Relaxed structures: WMoCrC3

Films of WMoCrC3 with (11-20) faces were cut to different thicknesses. Each has the bulk's composition, and bare surfaces. The in-plane lattice was held at the bulk's, and all atoms relaxed.

WMoCrC3 (P3m1), relaxed in PBEsol:
{"group": "P3m1", "cell": {"a": 2.843, "c": 8.204}, "sites": [["C", "1b", "1/3", "2/3", 0.1527], ["C", "1b", "1/3", "2/3", 0.5007], ["C", "1b", "1/3", "2/3", 0.8468], ["Cr", "1a", 0, 0, 0.9994], ["Mo", "1a", 0, 0, 0.6735], ["W", "1a", 0, 0, 0.3269]]}

WMoCrC3 (P3m1), relaxed in r2SCAN+rVV10:
{"group": "P3m1", "cell": {"a": 2.855, "c": 8.223}, "sites": [["C", "1b", "1/3", "2/3", 0.153], ["C", "1b", "1/3", "2/3", 0.5003], ["C", "1b", "1/3", "2/3", 0.847], ["Cr", "1a", 0, 0, 0.9995], ["Mo", "1a", 0, 0, 0.6733], ["W", "1a", 0, 0, 0.3268]]}

The (11-20) surface of WMoCrC3 (P3m1), 4.3 Å film, relaxed in r2SCAN:
18
Lattice="8.2308 0 0 0 4.9544 0 0 0 15.843" pbc="T T F"
C 4.108 0.945 6.621
C 6.952 0.913 6.645
Mo 2.686 2.386 6.559
W 5.548 2.368 6.574
C 1.286 0.933 6.662
Cr 0.001 2.316 6.737
Cr 0.002 0 7.921
C 1.317 3.348 7.921
C 4.119 3.326 7.921
C 6.906 3.343 7.921
Mo 2.698 4.947 7.921
W 5.528 4.948 7.921
Cr 0.001 2.316 9.106
C 1.286 0.933 9.181
C 4.108 0.945 9.222
C 6.952 0.913 9.198
Mo 2.686 2.386 9.284
W 5.548 2.368 9.269

The (11-20) surface of WMoCrC3 (P3m1), 4.3 Å film, relaxed in PBEsol:
18
Lattice="8.2041 0 0 0 4.9242 0 0 0 15.843" pbc="T T F"
C 4.092 0.93 6.626
Mo 2.68 2.374 6.565
W 5.527 2.356 6.575
C 1.278 0.929 6.674
C 6.936 0.908 6.653
Cr 0.001 2.321 6.739
Cr 0.002 0.001 7.921
C 1.312 3.32 7.921
C 4.103 3.291 7.921
C 6.888 3.316 7.921
Mo 2.69 4.915 7.921
W 5.508 4.915 7.921
Cr 0.001 2.321 9.103
C 1.278 0.929 9.169
C 4.092 0.93 9.217
C 6.936 0.908 9.19
Mo 2.68 2.374 9.278
W 5.527 2.356 9.268

The (11-20) surface of WMoCrC3 (P3m1), 4.3 Å film, relaxed in r2SCAN+rVV10:
18
Lattice="8.2231 0 0 0 4.9445 0 0 0 15.843" pbc="T T F"
C 4.104 0.941 6.619
C 6.946 0.909 6.644
Mo 2.684 2.384 6.558
W 5.542 2.366 6.573
C 1.283 0.929 6.66
Cr 0 2.315 6.735
Cr 0.002 0 7.921
C 1.315 3.34 7.921
C 4.115 3.318 7.921
C 6.901 3.336 7.921
Mo 2.696 4.938 7.921
W 5.523 4.938 7.921
Cr 0 2.315 9.108
C 1.283 0.929 9.183
C 4.104 0.941 9.224
C 6.946 0.909 9.199
Mo 2.684 2.384 9.285
W 5.542 2.366 9.27

The (11-20) surface of WMoCrC3 (P3m1), 5.7 Å film, relaxed in r2SCAN:
24
Lattice="8.2308 0 0 0 4.9544 0 0 0 17.2644" pbc="T T F"
Mo 2.679 2.371 6.546
C 4.111 0.938 6.593
W 5.557 2.361 6.567
C 1.269 0.948 6.697
C 6.969 0.932 6.691
Cr 8.226 2.332 6.756
C 1.308 3.328 7.905
C 4.114 3.303 7.874
C 6.921 3.324 7.904
Mo 2.702 4.946 7.904
W 5.523 4.943 7.896
Cr 0.004 4.953 7.957
Cr 0.004 2.476 9.308
C 4.114 0.826 9.391
C 6.921 0.846 9.36
C 1.308 0.851 9.359
Mo 2.702 2.469 9.36
W 5.523 2.466 9.369
Cr 8.226 4.809 10.508
C 1.269 3.426 10.568
C 6.969 3.409 10.573
C 4.111 3.416 10.672
Mo 2.679 4.848 10.718
W 5.557 4.838 10.697

The (11-20) surface of WMoCrC3 (P3m1), 5.7 Å film, relaxed in PBEsol:
24
Lattice="8.2041 0 0 0 4.9242 0 0 0 17.2644" pbc="T T F"
C 4.095 0.929 6.602
Mo 2.671 2.362 6.557
W 5.536 2.354 6.572
C 1.262 0.942 6.709
C 6.952 0.928 6.699
Cr 8.202 2.335 6.764
C 1.304 3.303 7.921
C 4.099 3.269 7.886
C 6.902 3.298 7.919
Mo 2.693 4.913 7.907
W 5.505 4.911 7.896
Cr 0.004 0.001 7.958
C 1.304 0.841 9.344
C 6.902 0.836 9.345
Cr 0.004 2.463 9.306
C 4.099 0.807 9.378
W 5.505 2.449 9.369
Mo 2.693 2.451 9.357
Cr 8.202 4.797 10.5
C 1.262 3.405 10.555
C 6.952 3.39 10.565
C 4.095 3.391 10.663
Mo 2.671 4.824 10.707
W 5.536 4.816 10.693

The (11-20) surface of WMoCrC3 (P3m1), 5.7 Å film, relaxed in r2SCAN+rVV10:
24
Lattice="8.2231 0 0 0 4.9445 0 0 0 17.2644" pbc="T T F"
Mo 2.676 2.37 6.546
C 4.107 0.935 6.592
W 5.552 2.359 6.567
C 1.267 0.943 6.694
C 6.964 0.928 6.69
Cr 8.219 2.33 6.756
C 1.306 3.32 7.908
C 4.11 3.295 7.877
C 6.916 3.316 7.907
Mo 2.699 4.937 7.905
W 5.518 4.934 7.897
Cr 0.004 4.943 7.957
Cr 0.004 2.471 9.307
C 1.306 0.848 9.356
C 4.11 0.823 9.388
C 6.916 0.844 9.357
Mo 2.699 2.464 9.359
W 5.518 2.462 9.368
Cr 8.219 4.802 10.509
C 1.267 3.416 10.57
C 6.964 3.4 10.574
C 4.107 3.407 10.672
Mo 2.676 4.842 10.718
W 5.552 4.832 10.697

The (11-20) surface of WMoCrC3 (P3m1), 7.1 Å film, relaxed in r2SCAN:
30
Lattice="8.2308 0 0 0 4.9544 0 0 0 18.6859" pbc="T T F"
Mo 2.673 2.381 6.528
C 4.11 0.946 6.587
W 5.56 2.37 6.551
C 6.979 0.942 6.69
C 1.26 0.954 6.695
Cr 8.229 2.356 6.75
C 1.304 3.319 7.924
C 4.114 3.298 7.865
C 6.928 3.315 7.922
Mo 2.697 4.939 7.896
W 5.53 4.939 7.888
Cr 0.003 0.002 7.981
C 1.291 0.822 9.343
C 4.116 0.803 9.343
C 6.933 0.816 9.343
Cr 0.005 2.459 9.343
Mo 2.704 2.47 9.343
W 5.52 2.468 9.343
Cr 0.003 0.002 10.705
C 1.304 3.319 10.762
C 4.114 3.298 10.821
C 6.928 3.315 10.764
Mo 2.697 4.939 10.79
W 5.53 4.939 10.798
Cr 8.229 2.356 11.936
C 6.979 0.942 11.996
C 1.26 0.954 11.991
C 4.11 0.946 12.099
W 5.56 2.37 12.135
Mo 2.673 2.381 12.157

The (11-20) surface of WMoCrC3 (P3m1), 7.1 Å film, relaxed in PBEsol:
30
Lattice="8.2041 0 0 0 4.9242 0 0 0 18.6859" pbc="T T F"
Mo 2.664 2.371 6.545
C 4.094 0.941 6.604
W 5.541 2.362 6.561
C 1.252 0.948 6.714
C 6.963 0.938 6.704
Cr 0 2.356 6.761
C 1.298 3.295 7.94
C 4.098 3.271 7.876
C 6.91 3.292 7.937
Mo 2.688 4.909 7.904
W 5.512 4.91 7.893
Cr 0.004 4.923 7.987
C 1.287 0.813 9.343
C 4.1 0.792 9.343
C 6.915 0.808 9.343
Cr 0.005 2.446 9.343
W 5.501 2.448 9.343
Mo 2.696 2.45 9.343
C 1.298 3.295 10.746
C 6.91 3.292 10.749
Cr 0.004 4.923 10.699
C 4.098 3.271 10.81
Mo 2.688 4.909 10.782
W 5.512 4.91 10.793
Cr 0 2.356 11.924
C 1.252 0.948 11.972
C 6.963 0.938 11.982
C 4.094 0.941 12.082
Mo 2.664 2.371 12.141
W 5.541 2.362 12.125

The (11-20) surface of WMoCrC3 (P3m1), 7.1 Å film, relaxed in r2SCAN+rVV10:
30
Lattice="8.2231 0 0 0 4.9445 0 0 0 18.6859" pbc="T T F"
Mo 2.671 2.378 6.53
C 4.106 0.943 6.589
W 5.555 2.368 6.553
C 1.258 0.95 6.695
C 6.974 0.939 6.69
Cr 8.221 2.354 6.75
C 1.302 3.312 7.927
C 4.11 3.291 7.868
C 6.923 3.308 7.926
Mo 2.694 4.929 7.898
W 5.525 4.93 7.89
Cr 0.003 0.001 7.983
C 1.289 0.82 9.343
C 4.112 0.801 9.343
C 6.928 0.814 9.343
Cr 0.005 2.454 9.343
Mo 2.702 2.465 9.343
W 5.515 2.463 9.343
Cr 0.003 0.001 10.703
C 1.302 3.312 10.759
C 4.11 3.291 10.818
C 6.923 3.308 10.76
Mo 2.694 4.929 10.788
W 5.525 4.93 10.796
Cr 8.221 2.354 11.936
C 1.258 0.95 11.991
C 6.974 0.939 11.995
C 4.106 0.943 12.097
W 5.555 2.368 12.133
Mo 2.671 2.378 12.156

The (11-20) surface of WMoCrC3 (P3m1), 8.5 Å film, relaxed in r2SCAN:
36
Lattice="8.2308 0 0 0 4.9544 0 0 0 20.1074" pbc="T T F"
Mo 2.672 2.385 6.518
W 5.564 2.375 6.543
C 4.111 0.955 6.581
C 6.98 0.944 6.685
C 1.26 0.956 6.689
Cr 8.228 2.357 6.742
C 1.299 3.318 7.929
C 4.113 3.302 7.86
C 6.935 3.317 7.928
Mo 2.696 4.942 7.885
W 5.531 4.941 7.878
Cr 0.005 0.011 7.982
C 4.114 0.808 9.333
Mo 2.699 2.465 9.34
W 5.526 2.466 9.341
C 1.282 0.818 9.353
C 6.944 0.816 9.355
Cr 0.002 2.458 9.365
Cr 0.002 4.935 10.742
C 1.282 3.295 10.754
C 4.114 3.285 10.774
C 6.944 3.293 10.752
Mo 2.699 4.942 10.767
W 5.526 4.943 10.767
Cr 0.005 2.488 12.125
C 1.299 0.841 12.178
C 4.113 0.824 12.247
C 6.935 0.839 12.179
Mo 2.696 2.465 12.222
W 5.531 2.464 12.229
C 1.26 3.433 13.418
C 6.98 3.421 13.422
Cr 8.228 4.834 13.365
C 4.111 3.432 13.526
Mo 2.672 4.862 13.589
W 5.564 4.852 13.564

The (11-20) surface of WMoCrC3 (P3m1), 8.5 Å film, relaxed in PBEsol:
36
Lattice="8.2041 0 0 0 4.9242 0 0 0 20.1074" pbc="T T F"
Mo 2.662 2.377 6.539
C 4.094 0.951 6.605
W 5.546 2.368 6.557
C 6.964 0.941 6.706
C 1.251 0.952 6.714
Cr 0 2.358 6.759
C 4.096 3.274 7.876
C 6.917 3.292 7.948
Mo 2.686 4.912 7.898
W 5.513 4.912 7.888
Cr 0.005 0.005 7.991
C 1.294 3.293 7.95
C 4.097 0.798 9.334
Mo 2.691 2.447 9.345
W 5.508 2.448 9.345
C 1.279 0.811 9.356
C 6.925 0.809 9.357
Cr 0.002 2.445 9.368
Cr 0.002 4.907 10.739
C 1.279 3.273 10.751
C 4.097 3.261 10.773
C 6.925 3.271 10.751
Mo 2.691 4.909 10.762
W 5.508 4.91 10.763
Cr 0.005 2.467 12.117
C 1.294 0.831 12.157
C 4.096 0.812 12.231
C 6.917 0.83 12.16
Mo 2.686 2.45 12.21
W 5.513 2.45 12.22
Cr 0 4.82 13.349
C 1.251 3.414 13.394
C 6.964 3.403 13.402
C 4.094 3.413 13.503
Mo 2.662 4.839 13.569
W 5.546 4.83 13.551

The (11-20) surface of WMoCrC3 (P3m1), 8.5 Å film, relaxed in r2SCAN+rVV10:
36
Lattice="8.2231 0 0 0 4.9445 0 0 0 20.1074" pbc="T T F"
Mo 2.67 2.383 6.52
W 5.559 2.373 6.546
C 4.107 0.952 6.585
C 6.974 0.941 6.687
C 1.258 0.952 6.69
Cr 8.22 2.354 6.744
C 1.297 3.311 7.934
C 4.108 3.294 7.864
C 6.93 3.309 7.933
Mo 2.693 4.932 7.888
W 5.526 4.932 7.882
Cr 0.005 0.01 7.985
C 4.11 0.806 9.334
Mo 2.697 2.46 9.341
W 5.521 2.461 9.342
C 1.28 0.816 9.354
C 6.938 0.814 9.356
Cr 0.002 2.453 9.366
Cr 0.002 4.925 10.741
C 1.28 3.289 10.753
C 4.11 3.278 10.773
C 6.938 3.287 10.751
Mo 2.697 4.932 10.766
W 5.521 4.933 10.766
Cr 0.005 2.482 12.122
C 1.297 0.839 12.174
C 4.108 0.822 12.243
C 6.93 0.837 12.175
Mo 2.693 2.46 12.219
W 5.526 2.46 12.226
C 1.258 3.424 13.417
C 6.974 3.413 13.42
Cr 8.22 4.827 13.363
C 4.107 3.425 13.523
W 5.559 4.846 13.562
Mo 2.67 4.856 13.587
